Computed properties of Al6NP5 (C222)

Al6NP5 was derived from In6NP5 (C222; itself made from InP by substitution) by replacing In by Al.

Method
The geometry is from PBE (VASP, 520 eV cutoff) under symmetry constraints. Single-point runs followed with mBJ (VASP). Values from the machine-learned potential SevenNet-0 follow a separate relaxation.

Computing times, on virtual CPUs of a shared server
Method | k-points | One run
PBE (VASP) | 4×4×4 | 1.7 min on 2 CPUs
mBJ (VASP) | 4×4×4 | 2.3 min on 2 CPUs
SevenNet-0 | n/a | under 1 s on 1 CPU
One run is the wall time to compute the 12-atom cell from scratch, at fixed geometry with those k-points, plus any analysis of its bands, orbitals and charges, which differs between methods.

The formation energy's elemental references include orthorhombic P.

Structure
{"space_group": "C222 (No. 21)", "abc_angstrom": [5.321, 15.837, 5.319], "angles": [90, 90, 90], "sites": [["N", "2a", 0, 0, 0], ["P", "4g", 0, 0.3369, 0], ["P", "4h", 0, 0.1578, 0.5], ["P", "2c", 0, 0.5, 0.5], ["Al", "8l", 0.2793, 0.5714, 0.2166], ["Al", "4k", 0.25, 0.25, 0.265]]}

Properties
Property | PBE | mBJ | SevenNet-0
Band gap (eV) | 1.14 | 1.92 | n/a
Formation energy (eV/atom) | −0.653 | n/a | −0.672
Volume per atom (Å³) | 18.68 | n/a | 18.64
Bulk modulus (GPa) | n/a | n/a | 100
Harmonic-mean electron mass (m_e) | 0.276 | 0.340 | n/a
Harmonic-mean hole mass (m_e) | 0.69 | 0.78 | n/a

In PBE the gap is indirect; the valence edge is mainly P p. The tight-binding model GFN1-xTB disagrees on the bulk modulus, giving 72 GPa.

Stability
At 0 K, SevenNet-0 finds no imaginary vibration in a supercell of 24 atoms.